Relaxed structures: Fe6Co2MnNi

The Co and Ni atoms of Fe6Co2MnNi were arranged in different patterns on the sites that they share. All patterns used one cell of 20 atoms with 6 of these sites, and the atoms and the lattice relaxed.

Fe6Co2MnNi (P4mm), P4mm order with 0% unlike pairs, spin-polarized, relaxed in PBEsol:
{"group": "P4mm", "cell": {"a": 2.794, "c": 14.024}, "sites": [["Co", "1b", 0.5, 0.5, 0.2011], ["Co", "1b", 0.5, 0.5, 0.4007], ["Fe", "1a", 0, 0, 0.1], ["Fe", "1a", 0, 0, 0.3004], ["Fe", "1a", 0, 0, 0.501], ["Fe", "1a", 0, 0, 0.6966], ["Fe", "1a", 0, 0, 0.8998], ["Fe", "1b", 0.5, 0.5, 0.9994], ["Mn", "1b", 0.5, 0.5, 0.6016], ["Ni", "1b", 0.5, 0.5, 0.7994]]}

Fe6Co2MnNi (P4mm), P4mm order with 0% unlike pairs, spin-polarized, relaxed in r2SCAN:
{"group": "P4mm", "cell": {"a": 2.821, "c": 14.784}, "sites": [["Co", "1b", 0.5, 0.5, 0.1996], ["Co", "1b", 0.5, 0.5, 0.3917], ["Fe", "1a", 0, 0, 0.1033], ["Fe", "1a", 0, 0, 0.2953], ["Fe", "1a", 0, 0, 0.4864], ["Fe", "1a", 0, 0, 0.7079], ["Fe", "1a", 0, 0, 0.9069], ["Fe", "1b", 0.5, 0.5, 0.0036], ["Mn", "1b", 0.5, 0.5, 0.5971], ["Ni", "1b", 0.5, 0.5, 0.8082]]}

Fe6Co2MnNi (I4mm), I4mm order with 57% unlike pairs, spin-polarized, relaxed in PBEsol:
{"group": "I4mm", "cell": {"a": 3.916, "c": 28.539}, "sites": [["Co", "2a", 0, 0, 0.0999], ["Co", "2a", 0, 0, 0.2009], ["Co", "2a", 0, 0, 0.3994], ["Co", "2a", 0, 0, 0.8993], ["Fe", "2a", 0, 0, 0.4991], ["Fe", "2a", 0, 0, 0.9993], ["Fe", "4b", 0, 0.5, 0.0489], ["Fe", "4b", 0, 0.5, 0.1505], ["Fe", "4b", 0, 0.5, 0.252], ["Fe", "4b", 0, 0.5, 0.3499], ["Fe", "4b", 0, 0.5, 0.4493], ["Mn", "2a", 0, 0, 0.3002], ["Mn", "2a", 0, 0, 0.8002], ["Ni", "2a", 0, 0, 0.5979], ["Ni", "2a", 0, 0, 0.7026]]}

Fe6Co2MnNi (P4mm), P4mm order with 14% unlike pairs, spin-polarized, relaxed in PBEsol:
{"group": "P4mm", "cell": {"a": 2.797, "c": 14.007}, "sites": [["Co", "1b", 0.5, 0.5, 0.3999], ["Co", "1b", 0.5, 0.5, 0.7988], ["Fe", "1a", 0, 0, 0.0994], ["Fe", "1a", 0, 0, 0.3022], ["Fe", "1a", 0, 0, 0.5013], ["Fe", "1a", 0, 0, 0.6991], ["Fe", "1a", 0, 0, 0.8993], ["Fe", "1b", 0.5, 0.5, 0], ["Mn", "1b", 0.5, 0.5, 0.5995], ["Ni", "1b", 0.5, 0.5, 0.2004]]}

Fe6Co2MnNi (P4mm), P4mm order with 14% unlike pairs, spin-polarized, relaxed in r2SCAN:
{"group": "P4mm", "cell": {"a": 2.845, "c": 14.551}, "sites": [["Co", "1b", 0.5, 0.5, 0.392], ["Co", "1b", 0.5, 0.5, 0.8058], ["Fe", "1a", 0, 0, 0.0997], ["Fe", "1a", 0, 0, 0.2969], ["Fe", "1a", 0, 0, 0.489], ["Fe", "1a", 0, 0, 0.7112], ["Fe", "1a", 0, 0, 0.9027], ["Fe", "1b", 0.5, 0.5, 0.0031], ["Mn", "1b", 0.5, 0.5, 0.6002], ["Ni", "1b", 0.5, 0.5, 0.1994]]}
